Relaxed structures: CaZnIn

One point defect at a time was put into CaZnIn: Zn vacancy; In-on-Zn antisite; In vacancy (next to 6 Ca and 3 Zn). The perfect cell has 27 atoms. Its lattice was held, and the atoms relaxed.

CaZnIn (P31m), relaxed in r2SCAN:
{"group": "P31m", "cell": {"a": 7.335, "c": 4.619}, "sites": [["Ca", "3c", 0, 0.4336, 0.9999], ["In", "1a", 0, 0, 0], ["In", "2b", "1/3", "2/3", 0.4998], ["Zn", "3c", 0, 0.767, 0.5002]]}

CaZnIn (P31m), relaxed in PBEsol:
{"group": "P31m", "cell": {"a": 7.249, "c": 4.586}, "sites": [["Ca", "3c", 0, 0.4339, 0.9999], ["In", "1a", 0, 0, 0.9999], ["In", "2b", "1/3", "2/3", 0.4999], ["Zn", "3c", 0, 0.767, 0.5001]]}

CaZnIn (P31m), relaxed in r2SCAN+rVV10:
{"group": "P31m", "cell": {"a": 7.291, "c": 4.596}, "sites": [["Ca", "3c", 0, 0.4336, 0.9998], ["In", "1a", 0, 0, 0.0002], ["In", "2b", "1/3", "2/3", 0.4997], ["Zn", "3c", 0, 0.7676, 0.5004]]}

A neutral Zn vacancy in CaZnIn (P31m), 27-atom cell, relaxed in r2SCAN:
26
Lattice="7.3346 0 4.6187 -3.6673 6.352 4.6187 -3.6673 -6.352 4.6187" pbc="T T T"
In -0.132 0.228 0.308
Zn -0.785 -1.617 2.329
Zn 1.793 -0.129 2.329
Ca -2.917 0.228 4.047
Ca 1.261 2.64 4.047
Ca 1.699 -2.944 4.46
Ca -1.945 -3.494 4.632
In 0.137 -0.238 4.596
Ca 3.999 -0.062 4.632
Ca -2.192 3.797 4.576
In -3.508 -1.413 6.74
Zn -0.796 1.378 6.667
In 2.978 2.332 6.74
In -3.558 1.769 6.871
In 0.247 3.966 6.871
In 0.157 -4.124 7.036
In 3.493 -2.198 7.036
Zn -0.708 -1.494 6.972
Zn 1.648 -0.134 6.972
In 0.031 -0.053 9.272
Ca -3.151 -0.006 9.518
Ca 1.581 2.726 9.518
Ca 1.655 -2.867 9.586
Zn -0.8 -1.29 11.739
Zn 1.517 0.048 11.739
Zn -0.846 1.466 11.661

A neutral Zn vacancy in CaZnIn (P31m), 27-atom cell, relaxed in PBEsol:
26
Lattice="7.2491 0 4.586 -3.6246 6.2779 4.586 -3.6246 -6.2779 4.586" pbc="T T T"
In -0.184 0.318 0.438
Zn -0.73 -1.67 2.327
Zn 1.811 -0.203 2.327
Ca -2.769 0.327 3.877
Ca 1.101 2.562 3.877
Ca 1.727 -2.992 4.487
Ca -2.216 3.839 4.517
Ca -1.88 -3.447 4.614
In 0.187 -0.324 4.608
Ca 3.926 -0.096 4.614
In -3.441 -1.3 6.56
Zn -0.768 1.33 6.6
In 2.846 2.33 6.56
In -3.486 1.792 6.782
In 0.191 3.914 6.782
In 0.136 -4.125 7.027
In 3.504 -2.18 7.027
Zn -0.688 -1.503 6.996
Zn 1.646 -0.155 6.996
In 0.022 -0.038 9.262
Ca -3.127 -0.025 9.402
Ca 1.585 2.696 9.402
Ca 1.63 -2.823 9.526
Zn -0.837 1.45 11.615
Zn -0.841 -1.245 11.73
Zn 1.498 0.106 11.73

A neutral Zn vacancy in CaZnIn (P31m), 27-atom cell, relaxed in r2SCAN+rVV10:
26
Lattice="7.2909 0 4.596 -3.6454 6.3141 4.596 -3.6454 -6.3141 4.596" pbc="T T T"
In -0.149 0.258 0.356
Zn -0.759 -1.636 2.323
Zn 1.797 -0.161 2.323
Ca -2.851 0.272 3.961
Ca 1.19 2.605 3.961
Ca 1.704 -2.952 4.458
Ca -2.195 3.802 4.542
Ca -1.917 -3.473 4.618
In 0.155 -0.268 4.59
Ca 3.966 -0.076 4.618
Zn -0.782 1.354 6.629
In -3.472 -1.354 6.652
In 2.908 2.33 6.652
In -3.527 1.771 6.819
In 0.229 3.94 6.819
In 0.154 -4.114 7.024
In 3.486 -2.191 7.024
Zn -0.696 -1.495 6.964
Zn 1.643 -0.145 6.964
In 0.029 -0.051 9.246
Ca -3.137 -0.008 9.456
Ca 1.576 2.713 9.456
Ca 1.648 -2.854 9.56
Zn -0.84 1.456 11.617
Zn -0.814 -1.267 11.708
Zn 1.504 0.071 11.708

A neutral In-on-Zn antisite in CaZnIn (P31m), 27-atom cell, relaxed in r2SCAN:
27
Lattice="7.3346 0 4.6187 -3.6673 6.352 4.6187 -3.6673 -6.352 4.6187" pbc="T T T"
Zn -0.827 -1.562 2.32
Zn 1.766 -0.065 2.32
In -0.864 1.496 2.294
Ca -2.077 -3.593 4.628
Ca 1.632 -2.827 4.617
Ca -3.151 0.036 4.561
Ca 4.15 0.002 4.628
Ca 1.545 2.747 4.561
Ca -2.072 3.589 4.635
In 0.058 -0.1 4.668
In 0.006 -4.23 6.943
In 3.661 -2.12 6.943
In -3.66 -1.986 6.904
Zn -0.854 1.48 6.913
In -3.645 2.076 6.94
In 3.55 2.177 6.904
In 0.025 4.195 6.94
Zn -0.862 -1.495 6.963
Zn 1.726 -0.002 6.963
Ca 1.54 -2.667 9.228
In -0.038 0.066 9.234
Ca -3.207 -0.005 9.289
Ca 1.608 2.774 9.289
Zn -0.891 -1.458 11.503
Zn 1.709 0.043 11.503
Zn -0.866 1.5 11.561
In 0.041 -0.07 13.802

A neutral In-on-Zn antisite in CaZnIn (P31m), 27-atom cell, relaxed in PBEsol:
27
Lattice="7.2491 0 4.586 -3.6246 6.2779 4.586 -3.6246 -6.2779 4.586" pbc="T T T"
Zn -0.814 -1.545 2.304
Zn 1.745 -0.068 2.304
In -0.856 1.483 2.275
Ca -3.112 0.041 4.522
Ca 1.521 2.715 4.522
In -3.581 6.202 4.535
Ca -2.052 -3.55 4.598
Ca 1.619 -2.805 4.587
In 0.063 -0.109 4.632
Ca 4.101 0.002 4.598
Ca -2.044 3.54 4.598
In 0.005 -4.182 6.897
In 3.619 -2.095 6.897
In -3.615 -1.95 6.85
Zn -0.846 -1.477 6.918
Zn 1.702 -0.006 6.918
Zn -0.841 1.457 6.85
In -3.599 2.047 6.894
In 3.496 2.156 6.85
In 0.027 4.14 6.894
Ca 1.518 -2.63 9.166
Ca -3.178 -0.009 9.229
In -0.045 0.078 9.167
Ca 1.597 2.748 9.229
Zn -0.88 -1.433 11.417
Zn 1.681 0.046 11.417
Zn -0.855 1.481 11.491

A neutral In-on-Zn antisite in CaZnIn (P31m), 27-atom cell, relaxed in r2SCAN+rVV10:
27
Lattice="7.2909 0 4.596 -3.6454 6.3141 4.596 -3.6454 -6.3141 4.596" pbc="T T T"
Zn -0.821 -1.55 2.307
Zn 1.753 -0.065 2.307
In -0.859 1.488 2.282
Ca -3.132 0.035 4.537
Ca 1.535 2.73 4.537
In -3.604 6.243 4.545
Ca -2.064 -3.571 4.606
Ca 1.622 -2.809 4.595
In 0.058 -0.1 4.642
Ca 4.124 0.002 4.606
Ca -2.059 3.567 4.611
In 0.007 -4.205 6.91
In 3.638 -2.108 6.91
In -3.637 -1.971 6.87
Zn -0.855 -1.482 6.927
Zn 1.711 -0.001 6.927
Zn -0.846 1.466 6.877
In -3.622 2.061 6.907
In 3.525 2.164 6.87
In 0.026 4.168 6.907
Ca 1.53 -2.651 9.185
Ca -3.189 -0.006 9.245
In -0.039 0.067 9.188
Ca 1.6 2.758 9.245
Zn -0.883 -1.445 11.447
Zn 1.693 0.042 11.447
Zn -0.858 1.486 11.506

A neutral In vacancy (next to 6 Ca and 3 Zn) in CaZnIn (P31m), 27-atom cell, relaxed in r2SCAN:
{"group": "R3", "cell": {"a": 12.704, "c": 13.856}, "sites": [["Ca", "9b", 0.0391, 0.8547, 0.3188], ["Ca", "9b", 0.0411, 0.8561, 0.0153], ["Ca", "9b", 0.0428, 0.8599, 0.6655], ["In", "3a", 0, 0, 0.489], ["In", "3a", 0, 0, 0.8442], ["In", "9b", 0.0009, 0.3313, 0.3334], ["In", "9b", 0.0119, 0.6751, 0.4998], ["Zn", "9b", 0.1431, 0.3866, 0.8329], ["Zn", "9b", 0.1577, 0.4139, 0.502], ["Zn", "9b", 0.1586, 0.4103, 0.1657]]}

A neutral In vacancy (next to 6 Ca and 3 Zn) in CaZnIn (P31m), 27-atom cell, relaxed in PBEsol:
{"group": "R3", "cell": {"a": 12.556, "c": 13.758}, "sites": [["Ca", "9b", 0.0392, 0.8551, 0.318], ["Ca", "9b", 0.0415, 0.8565, 0.0156], ["Ca", "9b", 0.0426, 0.8596, 0.6658], ["In", "3a", 0, 0, 0.4894], ["In", "3a", 0, 0, 0.8438], ["In", "9b", 0.0013, 0.3315, 0.3336], ["In", "9b", 0.0124, 0.676, 0.4997], ["Zn", "9b", 0.1455, 0.3895, 0.8328], ["Zn", "9b", 0.1566, 0.4141, 0.5023], ["Zn", "9b", 0.1584, 0.4105, 0.1657]]}

A neutral In vacancy (next to 6 Ca and 3 Zn) in CaZnIn (P31m), 27-atom cell, relaxed in r2SCAN+rVV10:
{"group": "R3", "cell": {"a": 12.628, "c": 13.788}, "sites": [["Ca", "9b", 0.0386, 0.8548, 0.3183], ["Ca", "9b", 0.0414, 0.8566, 0.0158], ["Ca", "9b", 0.0429, 0.8599, 0.6655], ["In", "3a", 0, 0, 0.489], ["In", "3a", 0, 0, 0.8443], ["In", "9b", 0.0011, 0.3311, 0.3335], ["In", "9b", 0.0123, 0.6754, 0.4997], ["Zn", "9b", 0.1436, 0.388, 0.8328], ["Zn", "9b", 0.1572, 0.4138, 0.502], ["Zn", "9b", 0.1583, 0.4102, 0.1658]]}
